Relaxed structures: LuVO4

In LuVO4, every V atom was replaced by P, As, Sb or Ta. Each began in the structure of LuVO4, and the atoms and the lattice relaxed within its symmetry.

LuAsO4 (P4/nbm), relaxed in PBEsol:
{"group": "P4/nbm", "origin": 2, "cell": {"a": 5.338, "c": 4.644}, "sites": [["As", "2d", 0.25, 0.75, 0.5], ["Lu", "2a", 0.25, 0.25, 0], ["O", "8m", 0.0774, 0.5774, 0.258]]}

LuAsO4 (P2/c), held on the lattice of LuVO4, relaxed in PBEsol:
{"group": "P2/c", "cell": {"a": 4.851, "b": 5.273, "c": 5.103, "beta": 96.92}, "sites": [["As", "2f", 0.5, 0.2769, 0.25], ["Lu", "2e", 0, 0.2409, 0.75], ["O", "4g", 0.2624, 0.0779, 0.0807], ["O", "4g", 0.2639, 0.4249, 0.438]]}
